TiSiP2I2 (Pm)

The starting structure is that of TiTe2 (P-3m1), with half of the Ti replaced by Si and Te replaced by equal parts of P and I in one ordered arrangement.

VASP relaxed the cell in r2SCAN+D3(BJ), with PBE PAW potentials (Si, P, Ti_sv, I), a 450 eV cutoff, Gaussian smearing of 0.1 eV. That geometry also served for LDA (GPAW). A copy was also relaxed with rev-vdW-DF2 (VASP).

Computing times, on virtual CPUs of a shared AMD EPYC server
Method | k-points | One run
r2SCAN+D3(BJ) (VASP) | 6×11×6 | not given
r2SCAN+D3(BJ) (GPAW) | 6×11×6 | 2.9 min on 8 CPUs
rev-vdW-DF2 (VASP) | 6×11×6 | not given
LDA (GPAW) | 6×11×6 | 5.3 min on 2 CPUs
r2SCAN (GPAW) | 6×11×6 | 3.5 min on 6 CPUs
One run is the wall time to compute the 6-atom cell from scratch, at fixed geometry with those k-points, plus any analysis of its bands, orbitals and charges, which differs between methods.

A machine-learned potential finds that this structure, once disturbed, distorts and gains at least 70 meV per atom. The formation energy's elemental references include the I2 molecule and orthorhombic P. The density of states is a broadened average over interpolated bands, and can be 20% or more from the value at the Fermi level itself.

Property | r2SCAN+D3(BJ) | rev-vdW-DF2 | LDA
Formation energy (eV/atom) | −0.440 | −0.435 | n/a
Volume per atom (Å³) | 26.36 | 25.59 | n/a
Density of states at E_F (states/eV per atom) | 0.24 | 0.31 | 0.31

It has no band gap in r2SCAN+D3(BJ), and the states at the Fermi level are mainly I p, Ti d and P p.

Monoclinic, Pm (No. 6), with a = 6.506 Å, b = 3.567 Å, c = 6.819 Å, β = 91.9°
Si 1a (0.993, 0, 0.115)
P 1b (0.784, 1/2, 0.148), 1a (0.237, 0, 0.342)
Ti 1b (0.011, 1/2, 0.454)
I 1a (0.736, 0, 0.629), 1b (0.240, 1/2, 0.813)